Relaxed structures: CrRh3

In CrRh3, one Rh atom in 24 was replaced by Fe, Ru or Cd. All runs used one cell of 32 atoms, in which the atoms and the lattice relaxed.

Fe substituting for Rh in CrRh3 (Pm-3m), 1 in 24, spin-polarized, relaxed in r2SCAN (doubtful):
{"group": "P4/mmm", "cell": {"a": 7.602, "c": 7.511}, "sites": [["Cr", "4j", 0.2565, 0.2565, 0], ["Cr", "4k", 0.249, 0.249, 0.5], ["Fe", "1a", 0, 0, 0], ["Rh", "1b", 0, 0, 0.5], ["Rh", "1c", 0.5, 0.5, 0], ["Rh", "1d", 0.5, 0.5, 0.5], ["Rh", "2e", 0, 0.5, 0.5], ["Rh", "2f", 0, 0.5, 0], ["Rh", "8s", 0, 0.249, 0.2455], ["Rh", "8t", 0.2495, 0.5, 0.2511]]}

Fe substituting for Rh in CrRh3 (Pm-3m), 1 in 24, spin-polarized, relaxed in PBEsol (doubtful):
{"group": "P4/mmm", "cell": {"a": 7.476, "c": 7.446}, "sites": [["Cr", "4j", 0.2494, 0.2494, 0], ["Cr", "4k", 0.2501, 0.2501, 0.5], ["Fe", "1a", 0, 0, 0], ["Rh", "1b", 0, 0, 0.5], ["Rh", "1c", 0.5, 0.5, 0], ["Rh", "1d", 0.5, 0.5, 0.5], ["Rh", "2e", 0, 0.5, 0.5], ["Rh", "2f", 0, 0.5, 0], ["Rh", "8s", 0, 0.2481, 0.2463], ["Rh", "8t", 0.2499, 0.5, 0.2502]]}

Ru substituting for Rh in CrRh3 (Pm-3m), 1 in 24, spin-polarized, relaxed in r2SCAN (doubtful):
{"group": "P4/mmm", "cell": {"a": 7.573, "c": 7.569}, "sites": [["Cr", "4j", 0.2499, 0.2499, 0], ["Cr", "4k", 0.25, 0.25, 0.5], ["Rh", "1b", 0, 0, 0.5], ["Rh", "1c", 0.5, 0.5, 0], ["Rh", "1d", 0.5, 0.5, 0.5], ["Rh", "2e", 0, 0.5, 0.5], ["Rh", "2f", 0, 0.5, 0], ["Rh", "8s", 0, 0.2495, 0.2485], ["Rh", "8t", 0.2499, 0.5, 0.2498], ["Ru", "1a", 0, 0, 0]]}

Ru substituting for Rh in CrRh3 (Pm-3m), 1 in 24, spin-polarized, relaxed in PBEsol:
{"group": "P4/mmm", "cell": {"a": 7.473, "c": 7.486}, "sites": [["Cr", "4j", 0.2486, 0.2486, 0], ["Cr", "4k", 0.2502, 0.2502, 0.5], ["Rh", "1b", 0, 0, 0.5], ["Rh", "1c", 0.5, 0.5, 0], ["Rh", "1d", 0.5, 0.5, 0.5], ["Rh", "2e", 0, 0.5, 0.5], ["Rh", "2f", 0, 0.5, 0], ["Rh", "8s", 0, 0.2497, 0.2491], ["Rh", "8t", 0.2499, 0.5, 0.2499], ["Ru", "1a", 0, 0, 0]]}

Cd substituting for Rh in CrRh3 (Pm-3m), 1 in 24, spin-polarized, relaxed in r2SCAN (doubtful):
{"group": "P4/mmm", "cell": {"a": 7.619, "c": 7.577}, "sites": [["Cd", "1a", 0, 0, 0], ["Cr", "4j", 0.2579, 0.2579, 0], ["Cr", "4k", 0.2498, 0.2498, 0.5], ["Rh", "1b", 0, 0, 0.5], ["Rh", "1c", 0.5, 0.5, 0], ["Rh", "1d", 0.5, 0.5, 0.5], ["Rh", "2e", 0, 0.5, 0.5], ["Rh", "2f", 0, 0.5, 0], ["Rh", "8s", 0, 0.2535, 0.2552], ["Rh", "8t", 0.2504, 0.5, 0.2509]]}

Cd substituting for Rh in CrRh3 (Pm-3m), 1 in 24, spin-polarized, relaxed in PBEsol:
{"group": "P4/mmm", "cell": {"a": 7.526, "c": 7.483}, "sites": [["Cd", "1a", 0, 0, 0], ["Cr", "4j", 0.2588, 0.2588, 0], ["Cr", "4k", 0.2493, 0.2493, 0.5], ["Rh", "1b", 0, 0, 0.5], ["Rh", "1c", 0.5, 0.5, 0], ["Rh", "1d", 0.5, 0.5, 0.5], ["Rh", "2e", 0, 0.5, 0.5], ["Rh", "2f", 0, 0.5, 0], ["Rh", "8s", 0, 0.2535, 0.2557], ["Rh", "8t", 0.2504, 0.5, 0.2511]]}
